Relaxed structures: Ba2H6CoO6

In Ba2H6CoO6, one Co atom in 4 was replaced by Cr, Fe or Bi. All runs used one cell of 60 atoms, in which the atoms and the lattice relaxed.

Cr substituting for Co in Ba2H6CoO6 (P21/c), 1 in 4, spin-polarized, relaxed in PBE:
{"group": "P-1", "cell": {"a": 8.871, "b": 8.975, "c": 10.26, "alpha": 112.52, "beta": 112.47, "gamma": 94.58}, "sites": [["Ba", "2i", 0.0768, 0.6422, 0.2577], ["Ba", "2i", 0.107, 0.1699, 0.2518], ["Ba", "2i", 0.3961, 0.3272, 0.757], ["Ba", "2i", 0.4279, 0.8583, 0.7512], ["Co", "1h", 0.5, 0.5, 0.5], ["Co", "2i", 0.2215, 0.7462, 0.9976], ["Cr", "1b", 0, 0, 0.5], ["H", "2i", 0.0021, 0.6534, 0.5215], ["H", "2i", 0.0579, 0.2351, 0.9681], ["H", "2i", 0.1494, 0.5777, 0.7022], ["H", "2i", 0.179, 0.1055, 0.8012], ["H", "2i", 0.2223, 0.4864, 0.515], ["H", "2i", 0.2394, 0.4695, 0.0175], ["H", "2i", 0.259, 0.0289, 0.9863], ["H", "2i", 0.2839, 0.0109, 0.4874], ["H", "2i", 0.313, 0.3934, 0.1971], ["H", "2i", 0.3563, 0.9304, 0.3041], ["H", "2i", 0.41, 0.2518, 0.0235], ["H", "2i", 0.4869, 0.8196, 0.4675], ["O", "2i", 0.043, 0.3296, 0.0458], ["O", "2i", 0.0581, 0.0896, 0.7323], ["O", "2i", 0.102, 0.3523, 0.5629], ["O", "2i", 0.1664, 0.6974, 0.769], ["O", "2i", 0.211, 0.9866, 0.0418], ["O", "2i", 0.2345, 0.9686, 0.5415], ["O", "2i", 0.2726, 0.5361, 0.4649], ["O", "2i", 0.2777, 0.5184, 0.9616], ["O", "2i", 0.3335, 0.8096, 0.2403], ["O", "2i", 0.4008, 0.149, 0.9368], ["O", "2i", 0.4109, 0.1803, 0.4495], ["O", "2i", 0.4349, 0.4126, 0.256]]}
